Relaxed structures: Pd8GaTe2

In Pd8GaTe2, one Pd atom in 24 (next to 8 Pd and 3 Te) was replaced by Mn or In. All runs used one cell of 33 atoms, in which the atoms and the lattice relaxed.

Pd8GaTe2 (P-1), relaxed in PBEsol:
{"group": "P-1", "cell": {"a": 4.251, "b": 6.618, "c": 7.309, "alpha": 113.99, "beta": 106.88, "gamma": 90.09}, "sites": [["Ga", "1a", 0, 0, 0], ["Pd", "2i", 0.0839, 0.4304, 0.1676], ["Pd", "2i", 0.1706, 0.939, 0.3402], ["Pd", "2i", 0.3141, 0.7256, 0.6295], ["Pd", "2i", 0.4699, 0.1779, 0.9403], ["Te", "2i", 0.3272, 0.3343, 0.6552]]}

Mn substituting for Pd (next to 8 Pd and 3 Te) in Pd8GaTe2 (P-1), 1 in 24, spin-polarized, relaxed in PBEsol:
33
Lattice="4.1988 -2.1503 5.9129 -2.7754 4.2738 6.0073 -6.9793 -6.4297 0.1151" pbc="T T T"
Ga 0.035 -0.017 0.048
Pd -5.156 -4.162 1.738
Te -3.312 -2.142 2.027
Pd 0.222 0.02 2.602
Pd -2.545 -0.004 3.333
Pd -2.792 -4.262 3.532
Te 0.468 -2.233 3.861
Te -6.419 -4.195 4.074
Pd -4.617 -2.019 4.327
Mn -4.53 -6.441 4.66
Pd -1.849 2.158 4.912
Pd -1.914 -6.465 4.999
Pd -1.873 -2.127 4.99
Pd -0.205 0.002 5.52
Pd -0.236 -4.306 5.558
Pd -7.184 -2.133 5.773
Ga -2.851 0.037 5.902
Ga -2.713 -4.32 6.119
Pd 1.654 -2.147 6.176
Pd -5.289 -4.365 6.41
Pd -5.336 0.014 6.47
Pd -3.736 -2.167 6.999
Pd -3.661 2.175 7.098
Pd -3.711 -6.497 7.186
Pd -0.921 2.127 7.568
Pd -0.953 -2.263 7.658
Te 0.787 -0.045 7.928
Te -6.077 -2.143 8.141
Pd -2.839 -0.087 8.491
Pd -3.018 -4.247 8.641
Pd -5.697 -4.329 9.524
Te -2.245 -2.153 9.994
Pd -0.383 -0.165 10.308

In substituting for Pd (next to 8 Pd and 3 Te) in Pd8GaTe2 (P-1), 1 in 24, relaxed in PBEsol:
33
Lattice="3.8987 -2.1404 5.7818 -2.8872 4.4437 6.1624 -6.8856 -6.6903 0.2946" pbc="T T T"
Ga -6.582 -6.687 0.72
Te -3.201 -2.063 2.042
Pd -5.062 -5.102 2.078
Pd -0.288 -0.009 2.932
Pd -2.957 0.201 3.401
Pd -2.812 -4.366 3.598
Te 0.361 -2.529 3.68
Te -6.701 -4.165 3.967
Pd -4.829 -2.341 4.019
In -4.771 -6.629 4.697
Pd -2.004 -2.03 4.742
Pd -2.039 -6.605 5.165
Pd -1.785 2.162 5.28
Pd -0.479 -4.334 5.439
Pd -0.368 -0.17 5.778
Pd -7.046 -2.167 5.914
Ga -2.961 0.062 5.985
Pd 1.576 -2.226 6.096
Ga -2.871 -4.373 6.195
Pd -5.544 -4.543 6.338
Pd -3.999 -2.159 6.582
Pd -5.536 0.175 6.844
Pd -3.923 -6.606 7.289
Pd -3.612 2.206 7.34
Pd -1.397 -2.486 7.518
Pd -0.939 2.925 7.894
Te 0.538 0.391 8.086
Te -5.712 -2.21 8.446
Pd -3.128 -0.304 8.521
Pd -3.659 -4.091 8.653
Te -2.385 -2.221 10.124
Pd -6.037 -4.461 10.24
Pd -0.72 -0.13 10.513

In substituting for Pd (next to 8 Pd and 3 Te) in Pd8GaTe2 (P-1), 1 in 24, relaxed in r2SCAN:
33
Lattice="4.0124 -2.1453 5.8396 -2.9032 4.4568 6.1792 -7.0337 -6.7253 0.2548" pbc="T T T"
Ga -6.713 -6.726 0.691
Te -3.265 -2.068 2.025
Pd -5.173 -5.14 2.061
Pd -0.238 0.003 2.974
Pd -2.946 0.184 3.397
Pd -2.873 -4.386 3.597
Te 0.358 -2.543 3.711
Te -6.807 -4.164 3.946
Pd -4.897 -2.339 4.043
In -4.841 -6.685 4.703
Pd -2.007 -2.053 4.789
Pd -2.094 -6.632 5.189
Pd -1.785 2.175 5.296
Pd -0.471 -4.378 5.486
Pd -0.356 -0.166 5.835
Pd -7.176 -2.185 5.925
Ga -2.982 0.077 5.99
Pd 1.681 -2.226 6.08
Ga -2.894 -4.377 6.2
Pd -5.564 -4.569 6.276
Pd -4.017 -2.154 6.611
Pd -5.581 0.172 6.834
Pd -3.967 -6.638 7.314
Pd -3.645 2.228 7.359
Pd -1.414 -2.557 7.579
Pd -0.925 2.931 7.952
Te 0.619 0.387 8.132
Te -5.822 -2.222 8.415
Pd -3.145 -0.295 8.539
Pd -3.708 -4.109 8.681
Te -2.418 -2.225 10.179
Pd -6.114 -4.488 10.269
Pd -0.647 -0.181 10.556
